Relaxed structures from a DFT study of interstitial Si in BN (F-43m)

They can include metastable forms and reference structures, such as a clean host or a free molecule. Learned potentials proposed many of the starting structures, and made any amorphous part.

A periodic cell (B140N140Si), relaxed in r2SCAN with forces of up to 0.13 eV/Å left:
281
Lattice="0 -10.829 -7.2194 10.829 7.2194 0 7.2194 0 10.829" pbc="T T T"
N 0.908 -9.912 -6.323
N 2.711 -8.114 -6.318
N 9.933 -4.478 -6.342
B 3.618 -9.014 -5.415
B 1.806 -7.215 -5.414
B 5.408 -7.203 -5.418
B 7.211 -5.381 -5.429
B 9.029 -3.588 -5.426
B 10.833 -1.794 -5.418
N 2.719 -9.912 -4.516
N 0.906 -8.116 -4.512
N 4.521 -8.112 -4.513
N 2.709 -6.316 -4.51
N 6.281 -6.263 -4.518
N 4.5 -4.502 -4.509
N 8.114 -4.478 -4.524
N 6.314 -2.702 -4.511
N 9.931 -2.693 -4.515
B 1.814 -9.015 -3.612
B 3.615 -7.214 -3.609
B 7.16 -7.113 -3.613
B 1.804 -5.419 -3.603
B 5.391 -5.384 -3.608
B 9.017 -5.349 -3.627
B 3.602 -3.613 -3.598
B 7.21 -3.587 -3.61
B 10.84 -3.588 -3.617
B 5.41 -1.804 -3.605
B 9.025 -1.796 -3.608
B 10.829 0.001 -3.607
N 2.715 -8.117 -2.708
N 6.338 -8.114 -2.721
N 4.515 -6.312 -2.705
N 8.069 -6.215 -2.701
N 2.706 -4.52 -2.696
N 6.295 -4.479 -2.704
N 9.931 -4.486 -2.713
N 4.505 -2.704 -2.698
N 8.119 -2.695 -2.706
N 11.741 -2.696 -2.711
N 6.314 -0.899 -2.704
N 9.928 -0.9 -2.704
N 8.119 0.901 -2.703
N 11.732 0.899 -2.702
B 3.621 -9.02 -1.809
B 5.423 -7.215 -1.806
B 8.993 -7.03 -1.765
B 3.61 -5.416 -1.798
B 7.189 -5.36 -1.798
B 10.845 -5.369 -1.8
B 1.802 -3.625 -1.787
B 5.403 -3.593 -1.799
B 9.022 -3.595 -1.806
B 12.648 -3.595 -1.809
B 3.607 -1.814 -1.786
B 7.215 -1.796 -1.8
B 10.834 -1.802 -1.807
B 5.415 0.003 -1.799
B 9.023 0 -1.8
B 12.639 -0.001 -1.804
B 7.216 1.805 -1.804
B 10.827 1.798 -1.796
N 4.523 -8.12 -0.909
N 8.145 -8.118 -0.929
N 2.711 -6.32 -0.9
N 6.317 -6.306 -0.905
N 9.924 -6.239 -0.859
N 4.51 -4.509 -0.897
N 8.113 -4.486 -0.894
N 11.743 -4.493 -0.903
N 2.707 -2.716 -0.889
N 6.312 -2.697 -0.897
N 9.929 -2.71 -0.912
N 13.548 -2.703 -0.907
N 0.901 -0.902 -0.899
N 4.513 -0.899 -0.894
N 8.121 -0.9 -0.899
N 11.738 -0.905 -0.905
N 6.318 0.907 -0.896
N 9.926 0.899 -0.894
N 8.12 2.708 -0.899
N 11.729 2.697 -0.889
N 9.927 4.51 -0.9
B 5.419 -9.027 -0.004
B 3.618 -7.222 -0.005
B 7.222 -7.214 -0.009
B 5.414 -5.411 0.001
B 9.021 -5.375 0.025
B 12.637 -5.412 -0.003
B 3.608 -3.612 0.008
B 7.214 -3.599 0.005
B 10.835 -3.604 -0.002
B 14.443 -3.611 -0.003
B 1.809 -1.803 0.001
B 5.415 -1.799 0.006
B 9.025 -1.82 -0.011
B 12.643 -1.808 -0.006
B 3.614 0.006 0.002
B 7.22 0.005 0.009
B 10.831 -0.013 -0.002
B 5.416 1.813 0.001
B 9.023 1.806 0.01
B 12.635 1.796 0.006
B 7.217 3.623 -0.012
B 10.832 3.609 0.006
B 9.027 5.444 -0.028
N 6.322 -8.118 0.893
N 4.518 -6.318 0.895
N 8.121 -6.31 0.901
N 11.73 -6.309 0.904
N 2.704 -4.514 0.908
N 6.314 -4.511 0.903
N 9.927 -4.494 0.914
N 13.54 -4.515 0.897
N 4.513 -2.706 0.904
N 8.118 -2.712 0.903
N 11.742 -2.721 0.891
N 15.346 -2.707 0.896
N 2.712 -0.895 0.9
N 6.32 -0.9 0.909
N 9.93 -0.946 0.871
N 13.549 -0.911 0.892
N 4.519 0.91 0.905
N 8.131 0.908 0.921
N 11.738 0.891 0.902
N 6.318 2.72 0.901
N 9.917 2.716 0.916
N 11.735 4.523 0.899
N 8.119 4.567 0.859
B 9.026 3.719 1.736
B 7.213 -9.02 1.808
B 5.419 -7.218 1.798
B 9.022 -7.212 1.806
B 3.617 -5.42 1.796
B 7.215 -5.414 1.805
B 10.828 -5.408 1.807
B 5.411 -3.614 1.806
B 9.023 -3.608 1.811
B 12.642 -3.618 1.799
B 16.243 -3.606 1.799
B 3.615 -1.8 1.801
B 7.217 -1.82 1.808
B 10.843 -1.836 1.791
B 14.447 -1.811 1.798
B 9.033 -0.064 1.776
B 1.817 0.02 1.798
B 5.425 0.007 1.807
B 12.648 -0.023 1.796
B 7.23 1.827 1.812
B 10.821 1.773 1.814
B 12.632 3.614 1.804
B 10.843 5.473 1.769
N 10.005 0.699 2.624
N 8.06 2.921 2.628
N 9.941 4.619 2.644
N 6.315 -9.916 2.702
N 8.121 -8.115 2.706
N 6.315 -6.318 2.705
N 9.925 -6.312 2.707
N 4.51 -4.517 2.705
N 8.117 -4.516 2.708
N 11.735 -4.514 2.706
N 15.343 -4.503 2.691
N 6.308 -2.721 2.708
N 9.931 -2.724 2.707
N 13.555 -2.725 2.7
N 11.779 -0.977 2.686
N 4.517 -0.899 2.705
N 8.114 -0.942 2.707
N 15.348 -0.904 2.699
N 6.338 0.909 2.718
N 13.555 0.895 2.685
N 11.713 2.717 2.722
N 13.541 4.521 2.704
N 11.749 6.351 2.694
B 7.222 -10.81 3.599
B 9.027 -9.015 3.608
B 7.219 -7.216 3.609
B 10.828 -7.214 3.607
B 5.411 -5.42 3.609
B 9.021 -5.414 3.61
B 12.634 -5.411 3.606
B 7.211 -3.622 3.613
B 10.832 -3.618 3.611
B 14.447 -3.609 3.601
B 5.397 -1.828 3.612
B 9.025 -1.845 3.619
B 12.66 -1.841 3.603
B 16.246 -1.8 3.605
B 7.182 -0.074 3.626
B 10.879 -0.103 3.577
B 3.628 0.015 3.606
B 14.448 -0.01 3.603
B 5.431 1.811 3.607
B 12.669 1.79 3.586
B 9.004 2.511 3.59
B 14.435 3.605 3.607
B 10.884 3.807 3.568
B 12.671 5.46 3.603
B 9.274 1.116 3.902
N 11.851 0.804 4.433
N 8.121 -6.316 4.513
N 11.728 -6.31 4.508
N 6.309 -4.522 4.514
N 9.924 -4.517 4.514
N 13.536 -4.502 4.505
N 4.499 -2.722 4.512
N 8.11 -2.732 4.521
N 11.743 -2.727 4.515
N 15.348 -2.704 4.506
N 6.278 -0.955 4.517
N 9.939 -0.993 4.533
N 13.562 -0.931 4.509
N 17.147 -0.898 4.51
N 4.528 0.91 4.511
N 15.339 0.898 4.51
N 13.535 2.704 4.506
N 9.917 3.194 4.477
N 11.788 4.594 4.503
N 13.561 6.343 4.508
N 8.02 0.673 4.609
Si 10.596 1.716 5.192
B 7.216 -5.419 5.417
B 10.825 -5.411 5.415
B 5.403 -3.626 5.419
B 9.019 -3.623 5.423
B 12.633 -3.609 5.415
B 7.199 -1.846 5.433
B 10.834 -1.845 5.427
B 14.449 -1.811 5.413
B 5.412 -0.014 5.416
B 12.671 -0.034 5.41
B 16.243 0 5.415
B 7.227 1.763 5.407
B 14.434 1.798 5.414
B 12.638 3.625 5.407
B 14.443 5.415 5.413
B 8.984 -0.113 5.477
N 8.118 -4.523 6.325
N 6.301 -2.734 6.328
N 9.922 -2.731 6.337
N 11.73 -0.913 6.323
N 15.343 -0.901 6.319
N 6.314 0.892 6.325
N 13.535 0.896 6.316
N 17.144 0.9 6.319
N 11.719 2.732 6.307
N 15.333 2.697 6.319
N 13.539 4.516 6.315
N 15.341 6.311 6.321
N 8.097 -0.987 6.375
N 9.847 0.8 6.449
B 7.213 -3.628 7.231
B 7.21 -0.024 7.236
B 14.437 0 7.223
B 12.618 1.805 7.208
B 16.239 1.798 7.223
B 10.823 3.627 7.223
B 14.433 3.604 7.219
B 16.239 5.403 7.225
B 9.014 -1.847 7.255
B 10.821 -0.034 7.267
B 9.002 1.79 7.258
N 8.117 -2.737 8.147
N 6.31 -0.914 8.132
N 8.1 0.898 8.143
N 11.729 0.9 8.128
N 9.921 2.712 8.125
N 13.529 2.704 8.118
N 17.141 2.696 8.13
N 15.337 4.505 8.123
N 9.923 -0.933 8.155
B 7.219 -1.814 9.032
B 9.021 -0.006 9.036
B 10.828 1.808 9.025
B 12.631 3.612 9.019
B 16.242 3.605 9.027
B 14.439 5.414 9.018
N 9.927 0.907 9.928
N 11.731 2.712 9.925
N 13.533 4.515 9.92

A periodic cell (B140N140Si, charge +1, net moment 1 μB), relaxed in r2SCAN:
281
Lattice="0 -10.829 -7.2194 10.829 7.2194 0 7.2194 0 10.829" pbc="T T T"
N 0.905 -9.917 -6.32
N 2.709 -8.12 -6.314
N 9.929 -4.487 -6.337
B 3.615 -9.021 -5.412
B 1.805 -7.22 -5.411
B 5.414 -7.218 -5.414
B 7.217 -5.401 -5.423
B 9.026 -3.596 -5.423
B 10.83 -1.799 -5.415
N 2.715 -9.919 -4.514
N 0.903 -8.121 -4.511
N 4.52 -8.123 -4.509
N 2.71 -6.321 -4.509
N 6.315 -6.309 -4.515
N 4.512 -4.515 -4.509
N 8.12 -4.496 -4.521
N 6.314 -2.707 -4.51
N 9.927 -2.7 -4.515
B 1.809 -9.02 -3.611
B 3.615 -7.223 -3.609
B 7.224 -7.201 -3.624
B 1.807 -5.423 -3.605
B 5.416 -5.413 -3.611
B 9.031 -5.379 -3.632
B 3.613 -3.624 -3.6
B 7.219 -3.603 -3.61
B 10.837 -3.595 -3.617
B 5.418 -1.815 -3.6
B 9.025 -1.802 -3.609
B 10.829 -0.002 -3.608
N 2.711 -8.123 -2.707
N 6.334 -8.14 -2.707
N 4.523 -6.323 -2.709
N 8.11 -6.282 -2.721
N 2.713 -4.523 -2.702
N 6.316 -4.505 -2.709
N 9.932 -4.498 -2.713
N 4.515 -2.714 -2.701
N 8.122 -2.704 -2.707
N 11.735 -2.701 -2.708
N 6.316 -0.906 -2.702
N 9.926 -0.902 -2.706
N 8.116 0.897 -2.703
N 11.732 0.898 -2.704
B 3.61 -9.023 -1.802
B 5.42 -7.223 -1.805
B 9.015 -7.134 -1.834
B 3.621 -5.421 -1.807
B 7.213 -5.398 -1.81
B 10.844 -5.385 -1.811
B 1.81 -3.63 -1.79
B 5.419 -3.611 -1.803
B 9.025 -3.602 -1.806
B 12.639 -3.599 -1.806
B 3.616 -1.825 -1.781
B 7.221 -1.806 -1.801
B 10.83 -1.803 -1.806
B 5.421 -0.006 -1.791
B 9.024 -0.003 -1.803
B 12.639 -0.003 -1.807
B 7.219 1.801 -1.799
B 10.83 1.798 -1.802
N 4.513 -8.124 -0.899
N 8.135 -8.147 -0.926
N 2.72 -6.32 -0.911
N 6.325 -6.321 -0.908
N 9.927 -6.294 -0.902
N 4.522 -4.516 -0.905
N 8.121 -4.507 -0.903
N 11.733 -4.501 -0.901
N 2.716 -2.719 -0.893
N 6.32 -2.707 -0.899
N 9.926 -2.705 -0.903
N 13.535 -2.705 -0.899
N 0.901 -0.904 -0.897
N 4.519 -0.906 -0.893
N 8.122 -0.902 -0.899
N 11.733 -0.903 -0.904
N 6.319 0.901 -0.896
N 9.928 0.9 -0.901
N 8.118 2.708 -0.901
N 11.739 2.699 -0.901
N 9.924 4.515 -0.905
B 5.385 -9.03 0.029
B 3.614 -7.22 -0.005
B 7.219 -7.219 -0.002
B 5.421 -5.417 -0.004
B 9.021 -5.402 0.004
B 12.627 -5.41 0.003
B 3.623 -3.614 0
B 7.22 -3.609 0.001
B 10.826 -3.606 0.001
B 14.425 -3.612 0.01
B 1.814 -1.803 -0.002
B 5.421 -1.807 0.005
B 9.022 -1.807 -0.001
B 12.632 -1.804 -0.001
B 3.615 0 0.005
B 7.221 0 0.003
B 10.836 -0.001 -0.008
B 5.414 1.806 0.003
B 9.03 1.813 -0.008
B 12.657 1.803 -0.016
B 7.215 3.617 -0.006
B 10.84 3.62 -0.016
B 9.022 5.437 -0.019
N 6.314 -8.122 0.904
N 4.52 -6.32 0.896
N 8.122 -6.32 0.899
N 11.722 -6.31 0.91
N 2.724 -4.51 0.893
N 6.32 -4.517 0.9
N 9.922 -4.508 0.906
N 13.525 -4.513 0.907
N 4.522 -2.708 0.902
N 8.12 -2.707 0.907
N 11.727 -2.709 0.902
N 15.319 -2.708 0.92
N 2.714 -0.896 0.899
N 6.322 -0.902 0.908
N 9.924 -0.905 0.9
N 13.538 -0.904 0.9
N 4.518 0.903 0.906
N 8.126 0.91 0.902
N 11.762 0.907 0.874
N 6.315 2.708 0.901
N 9.942 2.731 0.875
N 11.743 4.526 0.887
N 8.119 4.55 0.867
B 10.885 1.833 1.741
B 9.03 3.683 1.736
B 7.202 -9.022 1.821
B 5.415 -7.218 1.805
B 9.017 -7.216 1.814
B 3.623 -5.416 1.791
B 7.216 -5.418 1.806
B 10.822 -5.41 1.813
B 5.417 -3.616 1.802
B 9.018 -3.613 1.808
B 12.625 -3.611 1.809
B 16.227 -3.608 1.816
B 3.619 -1.799 1.798
B 7.216 -1.811 1.807
B 10.823 -1.816 1.797
B 14.429 -1.806 1.813
B 1.814 0.014 1.8
B 5.417 -0.002 1.807
B 9.025 0.01 1.782
B 12.644 -0.002 1.787
B 7.229 1.817 1.798
B 12.662 3.629 1.781
B 10.844 5.459 1.77
N 10.009 0.923 2.596
N 8.123 2.806 2.615
N 9.949 4.588 2.65
N 6.306 -9.92 2.711
N 8.117 -8.12 2.712
N 6.314 -6.319 2.708
N 9.922 -6.317 2.711
N 4.513 -4.517 2.704
N 8.117 -4.517 2.709
N 11.723 -4.511 2.713
N 15.329 -4.504 2.703
N 6.311 -2.719 2.709
N 9.918 -2.712 2.712
N 13.527 -2.709 2.712
N 4.513 -0.905 2.707
N 8.115 -0.902 2.726
N 11.731 -0.922 2.69
N 15.338 -0.902 2.708
N 6.327 0.897 2.725
N 13.549 0.902 2.689
N 11.767 2.742 2.678
N 13.552 4.524 2.698
N 11.746 6.342 2.695
B 9.239 2.156 3.345
B 10.916 3.77 3.541
B 7.218 -10.816 3.605
B 9.024 -9.02 3.614
B 7.217 -7.218 3.614
B 10.826 -7.219 3.614
B 5.412 -5.42 3.61
B 9.019 -5.418 3.614
B 12.627 -5.414 3.613
B 7.209 -3.624 3.613
B 10.821 -3.615 3.616
B 14.432 -3.608 3.611
B 5.379 -1.843 3.614
B 9.007 -1.83 3.616
B 12.632 -1.817 3.611
B 16.238 -1.801 3.613
B 7.115 -0.101 3.631
B 3.618 0.009 3.608
B 10.851 -0.029 3.561
B 14.443 -0.003 3.606
B 5.419 1.8 3.615
B 12.669 1.816 3.565
B 14.436 3.604 3.603
B 12.669 5.456 3.599
B 8.961 1.087 4.28
N 11.792 0.836 4.435
N 9.989 3.007 4.382
N 8.12 -6.319 4.516
N 11.729 -6.317 4.514
N 6.309 -4.523 4.517
N 9.922 -4.517 4.518
N 13.529 -4.507 4.512
N 4.489 -2.732 4.516
N 8.107 -2.726 4.524
N 11.726 -2.712 4.519
N 15.337 -2.704 4.512
N 6.243 -0.982 4.527
N 9.907 -0.934 4.529
N 13.541 -0.916 4.512
N 17.142 -0.9 4.514
N 4.516 0.901 4.519
N 15.335 0.899 4.513
N 13.529 2.703 4.508
N 11.787 4.579 4.498
N 13.554 6.336 4.512
N 7.838 0.605 4.763
Si 10.702 1.773 5.337
B 7.215 -5.423 5.42
B 10.828 -5.419 5.419
B 5.397 -3.633 5.421
B 9.018 -3.626 5.425
B 12.632 -3.614 5.42
B 7.178 -1.866 5.442
B 10.831 -1.832 5.433
B 14.442 -1.811 5.417
B 5.379 -0.024 5.435
B 12.659 -0.033 5.417
B 16.242 -0.002 5.417
B 14.435 1.798 5.415
B 12.652 3.638 5.405
B 14.433 5.412 5.418
B 7.136 1.77 5.484
B 8.959 -0.171 5.574
N 8.118 -4.523 6.326
N 6.291 -2.742 6.336
N 9.923 -2.726 6.334
N 11.726 -0.912 6.327
N 15.338 -0.903 6.319
N 13.527 0.897 6.316
N 17.142 0.898 6.321
N 11.748 2.742 6.348
N 15.328 2.694 6.323
N 13.535 4.514 6.321
N 15.324 6.304 6.333
N 8.079 -1.016 6.414
N 6.258 0.885 6.38
N 9.844 0.793 6.464
B 7.21 -3.635 7.236
B 14.438 -0.007 7.225
B 12.642 1.798 7.238
B 16.238 1.794 7.225
B 10.818 3.634 7.24
B 14.432 3.603 7.225
B 16.226 5.398 7.234
B 9.014 -1.869 7.277
B 10.835 -0.053 7.292
B 7.18 -0.029 7.27
B 8.982 1.79 7.281
N 6.295 -0.919 8.146
N 11.732 0.894 8.136
N 9.917 2.705 8.13
N 13.533 2.702 8.129
N 17.139 2.694 8.13
N 15.329 4.503 8.13
N 8.116 -2.745 8.155
N 9.926 -0.94 8.162
N 8.092 0.891 8.153
B 7.214 -1.816 9.038
B 9.019 -0.012 9.046
B 10.826 1.802 9.037
B 12.627 3.61 9.029
B 16.239 3.605 9.028
B 14.428 5.414 9.026
N 9.926 0.901 9.931
N 11.728 2.707 9.929
N 13.527 4.513 9.926

A periodic cell (B140N140Si, charge +3, net moment 1 μB), relaxed in r2SCAN:
281
Lattice="0 -10.829 -7.2194 10.829 7.2194 0 7.2194 0 10.829" pbc="T T T"
N 2.723 -8.103 -6.316
N 9.889 -4.545 -6.285
N 0.98 -9.844 -6.24
B 3.622 -9.021 -5.41
B 1.809 -7.203 -5.411
B 5.408 -7.225 -5.413
B 7.201 -5.425 -5.403
B 10.838 -1.75 -5.378
B 9.007 -3.595 -5.183
N 2.722 -9.927 -4.495
N 0.901 -8.104 -4.495
N 4.513 -8.121 -4.509
N 2.706 -6.314 -4.51
N 6.316 -6.315 -4.513
N 4.501 -4.511 -4.505
N 8.105 -4.519 -4.461
N 6.31 -2.71 -4.509
N 9.935 -2.694 -4.479
B 1.811 -9.02 -3.597
B 3.608 -7.218 -3.608
B 7.218 -7.226 -3.603
B 1.801 -5.414 -3.608
B 5.406 -5.413 -3.603
B 9.028 -5.437 -3.564
B 3.6 -3.608 -3.604
B 7.191 -3.601 -3.566
B 10.846 -3.616 -3.57
B 5.402 -1.796 -3.598
B 9.009 -1.781 -3.571
B 10.825 0.014 -3.596
N 2.706 -8.121 -2.704
N 6.316 -8.119 -2.708
N 4.51 -6.315 -2.71
N 8.121 -6.322 -2.699
N 2.705 -4.514 -2.705
N 6.307 -4.51 -2.699
N 9.929 -4.515 -2.696
N 4.51 -2.708 -2.706
N 8.115 -2.702 -2.696
N 11.735 -2.707 -2.7
N 6.312 -0.902 -2.704
N 9.922 -0.897 -2.699
N 8.117 0.899 -2.708
N 11.728 0.906 -2.702
B 3.611 -9.023 -1.807
B 5.414 -7.213 -1.81
B 3.609 -5.416 -1.803
B 7.216 -5.411 -1.797
B 10.834 -5.421 -1.793
B 1.809 -3.623 -1.807
B 5.409 -3.607 -1.794
B 9.021 -3.607 -1.789
B 12.636 -3.614 -1.799
B 3.619 -1.808 -1.806
B 7.211 -1.798 -1.79
B 10.825 -1.803 -1.794
B 5.412 0.001 -1.802
B 9.017 0.002 -1.795
B 12.632 0 -1.801
B 7.21 1.793 -1.809
B 10.825 1.797 -1.802
N 0.98 -0.98 -0.986
N 4.511 -8.115 -0.909
N 8.125 -8.119 -0.906
N 2.706 -6.317 -0.902
N 6.317 -6.31 -0.908
N 9.928 -6.317 -0.902
N 4.511 -4.513 -0.901
N 8.12 -4.509 -0.902
N 11.732 -4.514 -0.899
N 2.719 -2.723 -0.9
N 6.313 -2.705 -0.899
N 9.924 -2.706 -0.9
N 13.532 -2.707 -0.904
N 4.51 -0.903 -0.901
N 8.118 -0.9 -0.897
N 11.729 -0.903 -0.901
N 6.312 0.9 -0.902
N 9.923 0.901 -0.898
N 8.114 2.695 -0.905
N 11.734 2.7 -0.899
N 9.935 4.478 -0.915
B 5.418 -9.004 -0.028
B 3.61 -7.213 -0.005
B 7.226 -7.2 -0.017
B 5.417 -5.408 -0.003
B 9.024 -5.41 -0.001
B 12.626 -5.423 -0.007
B 3.621 -3.62 0.006
B 7.217 -3.606 0.004
B 10.821 -3.61 -0.001
B 14.429 -3.61 -0.021
B 1.853 -1.848 0.006
B 5.415 -1.806 0.006
B 9.019 -1.804 0.006
B 12.628 -1.804 -0.003
B 3.621 -0.001 0
B 7.215 -0.004 0.005
B 10.826 -0.004 0.004
B 5.408 1.795 -0.001
B 9.02 1.789 0.003
B 12.638 1.796 0.005
B 7.191 3.565 -0.005
B 10.845 3.569 0.009
B 9.009 5.181 -0.012
N 6.321 -8.096 0.877
N 4.511 -6.31 0.897
N 8.124 -6.31 0.898
N 11.73 -6.318 0.9
N 2.707 -4.515 0.906
N 6.317 -4.51 0.902
N 9.924 -4.51 0.9
N 13.535 -4.513 0.906
N 4.512 -2.708 0.906
N 8.119 -2.706 0.903
N 11.723 -2.707 0.898
N 15.329 -2.694 0.875
N 2.708 -0.904 0.905
N 6.314 -0.903 0.905
N 9.924 -0.902 0.904
N 13.534 -0.901 0.901
N 4.509 0.9 0.905
N 8.118 0.9 0.905
N 11.731 0.899 0.905
N 6.306 2.696 0.904
N 9.928 2.696 0.908
N 8.104 4.46 0.91
N 11.727 4.507 0.908
B 7.249 -8.958 1.738
B 16.247 -3.57 1.693
B 5.418 -7.19 1.786
B 9.036 -7.202 1.792
B 3.612 -5.412 1.807
B 7.223 -5.404 1.801
B 10.819 -5.414 1.796
B 5.417 -3.609 1.807
B 9.02 -3.607 1.803
B 12.598 -3.615 1.783
B 3.621 -1.813 1.815
B 7.218 -1.806 1.807
B 10.818 -1.804 1.805
B 14.433 -1.785 1.785
B 1.854 -0.004 1.848
B 5.417 -0.005 1.808
B 9.02 -0.005 1.809
B 12.63 0.003 1.806
B 7.215 1.792 1.809
B 10.832 1.791 1.813
B 9.027 3.563 1.83
B 12.648 3.592 1.82
B 10.871 5.333 1.886
N 6.274 -9.833 2.613
N 8.132 -8.107 2.699
N 6.319 -6.311 2.704
N 9.928 -6.312 2.703
N 4.512 -4.513 2.709
N 8.122 -4.51 2.706
N 11.721 -4.513 2.702
N 15.374 -4.479 2.67
N 6.316 -2.708 2.709
N 9.922 -2.707 2.707
N 13.501 -2.692 2.693
N 4.513 -0.905 2.711
N 8.119 -0.903 2.709
N 11.724 -0.897 2.708
N 15.329 -0.875 2.694
N 6.315 0.9 2.709
N 9.925 0.9 2.71
N 13.533 0.905 2.709
N 8.119 2.697 2.716
N 11.732 2.702 2.713
N 9.924 4.494 2.726
N 13.537 4.508 2.712
N 11.728 6.313 2.713
B 9.077 -8.969 3.601
B 7.232 -7.192 3.602
B 10.833 -7.211 3.605
B 5.415 -5.406 3.608
B 9.024 -5.407 3.605
B 12.592 -5.432 3.601
B 7.218 -3.608 3.608
B 10.813 -3.607 3.608
B 14.205 -3.597 3.601
B 5.417 -1.808 3.611
B 9.019 -1.804 3.609
B 12.597 -1.782 3.616
B 16.247 -1.694 3.569
B 3.623 -0.004 3.621
B 7.219 -0.003 3.61
B 10.822 0.003 3.613
B 14.429 0.021 3.609
B 5.417 1.803 3.611
B 9.025 1.794 3.618
B 12.635 1.803 3.615
B 10.838 3.587 3.633
B 14.444 3.605 3.615
B 12.648 5.4 3.628
B 15.819 -3.992 3.989
N 8.124 -6.312 4.511
N 11.726 -6.318 4.513
N 6.315 -4.512 4.512
N 9.924 -4.51 4.511
N 13.485 -4.517 4.519
N 4.511 -2.709 4.514
N 8.12 -2.708 4.512
N 11.719 -2.702 4.514
N 15.374 -2.672 4.478
N 6.316 -0.904 4.513
N 9.924 -0.901 4.512
N 13.536 -0.906 4.513
N 17.153 -0.887 4.51
N 4.516 0.903 4.517
N 8.121 0.901 4.513
N 11.732 0.901 4.514
N 15.338 0.905 4.513
N 9.928 2.701 4.518
N 13.536 2.706 4.514
N 11.734 4.507 4.518
N 13.537 6.314 4.516
B 7.216 -5.41 5.411
B 10.819 -5.411 5.416
B 5.412 -3.611 5.411
B 9.019 -3.609 5.411
B 12.589 -3.6 5.436
B 7.219 -1.806 5.408
B 10.817 -1.799 5.415
B 5.418 0 5.409
B 9.026 0.001 5.409
B 12.626 0.009 5.419
B 16.236 0.019 5.418
B 7.224 1.807 5.408
B 10.832 1.802 5.417
B 14.434 1.809 5.416
B 9.028 3.605 5.421
B 12.636 3.603 5.419
B 14.439 5.409 5.413
B 14.387 -1.769 5.461
N 8.119 -4.517 6.313
N 6.314 -2.71 6.316
N 9.924 -2.708 6.315
N 8.125 -0.903 6.312
N 11.733 -0.902 6.314
N 15.336 -0.907 6.316
N 6.32 0.907 6.312
N 9.931 0.903 6.313
N 13.535 0.902 6.317
N 17.141 0.902 6.318
N 11.732 2.706 6.318
N 15.338 2.706 6.318
N 13.536 4.51 6.318
N 15.339 6.316 6.316
B 7.216 -3.622 7.204
B 9.028 -1.808 7.204
B 7.233 0.006 7.192
B 10.839 0.003 7.208
B 14.427 0.007 7.228
B 9.038 1.815 7.203
B 12.632 1.805 7.218
B 16.236 1.8 7.216
B 10.83 3.61 7.215
B 14.43 3.6 7.211
B 16.238 5.408 7.2
N 8.12 -2.724 8.106
N 6.324 -0.9 8.105
N 9.944 -0.904 8.103
N 8.132 0.909 8.107
N 11.733 0.903 8.12
N 9.931 2.711 8.117
N 13.533 2.705 8.121
N 17.141 2.699 8.117
N 15.337 4.512 8.126
B 7.228 -1.842 8.97
B 9.078 0.008 8.968
B 10.838 1.811 9.014
B 12.622 3.6 9.014
B 16.229 3.571 9.002
B 14.389 5.369 8.989
N 9.93 0.905 9.923
N 11.731 2.708 9.924
N 13.531 4.509 9.93
Si 7.293 0.043 10.786

A periodic cell (B64N64Si, charge +4), relaxed in HSE06:
129
Lattice="-7.2194 0 7.2194 0 7.2194 7.2194 -7.2194 7.2194 0" pbc="T T T"
B -5.394 3.602 1.823
B -3.661 1.86 1.861
B -7.12 5.316 1.903
B -9.034 7.229 1.97
N -2.7 2.706 2.705
N -4.498 4.51 2.708
N -6.3 6.315 2.704
N -8.105 8.129 2.723
B -5.394 1.817 3.605
B -7.189 3.609 3.611
B -3.606 3.609 3.612
B -9.001 5.41 3.633
B -5.394 5.398 3.619
B -10.816 7.227 3.625
B -7.202 7.214 3.635
B -9.022 9.036 3.635
N -4.499 2.707 4.511
N -6.301 4.51 4.513
N -2.7 4.514 4.513
N -8.106 6.316 4.514
N -4.501 6.313 4.511
N -9.913 8.123 4.513
N -6.306 8.12 4.508
N -8.112 9.926 4.511
B -7.128 1.895 5.324
B -9.003 3.633 5.41
B -5.394 3.615 5.404
B -10.798 5.414 5.415
B -7.208 5.417 5.419
B -3.659 5.36 5.362
B -12.556 7.221 5.365
B -9.009 7.221 5.424
B -5.43 7.212 5.404
B -10.807 9.025 5.413
B -7.213 9.019 5.419
B -9.022 10.804 5.403
N -6.303 2.704 6.315
N -8.106 4.513 6.314
N -4.501 4.512 6.314
N -9.91 6.316 6.316
N -6.309 6.316 6.314
N -2.694 6.329 6.328
N -11.712 8.121 6.315
N -8.108 8.121 6.316
N -4.527 8.129 6.308
N -9.913 9.923 6.313
N -6.306 9.928 6.316
N -8.104 11.713 6.307
B -9.037 1.972 7.232
B -10.817 3.624 7.228
B -7.202 3.635 7.217
B -12.555 5.365 7.223
B -9.008 5.421 7.221
B -5.43 5.404 7.213
Si -14.251 7.216 7.22
B -10.797 7.219 7.219
B -7.216 7.218 7.221
B -3.798 7.223 7.221
B -1.919 7.219 7.214
B -9.009 9.015 7.218
B -5.431 9.036 7.227
B -12.556 9.073 7.217
B -10.815 10.814 7.213
B -7.2 10.803 7.224
B -9.031 12.466 7.21
N -8.105 2.724 8.128
N -9.914 4.514 8.123
N -6.305 4.51 8.119
N -11.711 6.315 8.122
N -8.11 6.316 8.12
N -4.527 6.311 8.127
N -9.909 8.12 8.121
N -6.309 8.124 8.121
N -2.696 8.109 8.108
N -11.697 9.944 8.12
N -8.105 9.923 8.12
N -4.502 9.927 8.124
N -9.92 11.711 8.123
N -6.3 11.732 8.122
N -8.225 13.548 8.11
N -13.423 8.217 8.217
B -9.022 3.634 9.036
B -10.807 5.411 9.028
B -7.213 5.418 9.02
B -9.008 7.217 9.018
B -5.431 7.226 9.035
B -10.798 9.023 9.023
B -7.208 9.02 9.022
B -12.617 10.837 9.026
B -9.002 10.803 9.028
B -10.824 12.626 9.032
B -12.556 7.216 9.073
B -14.42 9.071 9.072
N -8.113 4.511 9.925
N -9.913 6.314 9.923
N -6.305 6.316 9.927
N -11.697 8.12 9.943
N -8.106 8.122 9.924
N -4.502 8.124 9.925
N -13.522 9.94 9.94
N -9.904 9.928 9.926
N -6.301 9.925 9.928
N -11.712 11.733 9.922
N -8.102 11.728 9.927
N -9.921 13.534 9.945
B -9.02 5.402 10.805
B -10.816 7.211 10.815
B -7.201 7.222 10.803
B -12.617 9.024 10.837
B -9.003 9.029 10.806
B -14.428 10.829 10.829
B -10.809 10.829 10.829
B -12.616 12.631 10.821
N -8.104 6.309 11.712
N -9.921 8.124 11.709
N -6.303 8.121 11.732
N -11.713 9.923 11.732
N -8.101 9.928 11.728
N -13.521 11.716 11.716
N -9.903 11.73 11.727
N -11.697 13.535 11.712
B -9.034 7.207 12.466
B -10.825 9.032 12.626
B -12.615 10.82 12.633
B -14.418 12.585 12.586
N -13.421 13.437 13.438
N -8.22 8.112 13.545
N -9.922 9.946 13.532
N -11.697 11.713 13.535
